Crystal record: Tl3SbAs2Te6 (C2/m)

Tl3SbAs2Te6 was modelled from TlAsTe2 (R-3m) by replacing 33.3% of the As by Sb in an ordered pattern.

How was it computed?
The geometry is from r2SCAN (VASP, 450 eV cutoff) under symmetry constraints. Values from the hybrid HSE06 (VASP) follow a separate relaxation.

Computing times, on virtual CPUs of a shared AMD EPYC server
Method | k-points | One run
r2SCAN (VASP) | 4×4×4 | 3.1 min on 4 CPUs
rSCAN (VASP) | 4×4×4 | 9.6 min on 2 CPUs
Hartree-Fock (VASP) | 3×3×2 | 8.7 min on 16 CPUs
HSE06 (VASP) | 2×2×2 | 3.4 min on 16 CPUs
One run is the wall time to compute the 12-atom cell from scratch, at fixed geometry with those k-points, plus any analysis of its bands, orbitals and charges, which differs between methods. Semilocal runs correct the energies, forces and stresses of HSE06 (VASP) for a coarse k-mesh, and a single run's time leaves them out.

Spin-orbit coupling is left out of the properties listed below, though the crystal holds Sb, Te and Tl. The HSE06 k-mesh is coarse, which can put its gap about 0.05 eV off.

Where are the atoms?
The crystal is monoclinic (C2/m). Its primitive cell in fractional coordinates:
a, b, c = 7.5, 7.5, 8.275 Å; α, β, γ = 98.69°, 81.31°, 60.07°
Sb 0.5 0.5 0.5
As 0.8339 0.8339 0.5
As 0.1661 0.1661 0.5
Te 0.2193 0.7807 0.2975
Te 0.5696 0.0824 0.2921
Te 0.9176 0.4304 0.2921
Te 0.4304 0.9176 0.7079
Te 0.7807 0.2193 0.7025
Te 0.0824 0.5696 0.7079
Tl 0 0 0
Tl 0.3397 0.3397 0
Tl 0.6603 0.6603 0

What does the calculation predict?
Property | Method and value
Band gap (eV) | r2SCAN gives 0.45, HSE06 gives 0.61
Formation energy (eV/atom) | r2SCAN gives −0.167, HSE06 gives −0.155
Volume per atom (Å³) | r2SCAN gives 32.04, HSE06 gives 31.70
Bulk modulus (GPa) | r2SCAN gives 35

In r2SCAN the valence edge is mainly Te p and Tl s; the conduction edge is mainly As p and Te s. Hartree-Fock typically makes a semiconductor's gap 5.9 eV too wide. Hartree-Fock in the program VASP disagrees on the band gap, giving 4.40 eV. SOGGA typically makes a semiconductor's gap 1.2 eV too narrow. SOGGA in the program VASP disagrees on the band gap, giving 0.00 eV.

What is known of its stability?
At 0 K, PBEsol in the program VASP finds no imaginary vibration at the zone centre, though the machine-learned potential SevenNet-l3i5 finds a vibration that is very soft or unstable. Its r2SCAN energy of mixing from TlAsTe2 and TlSbTe2 in the R-3m structure is +5 meV/atom.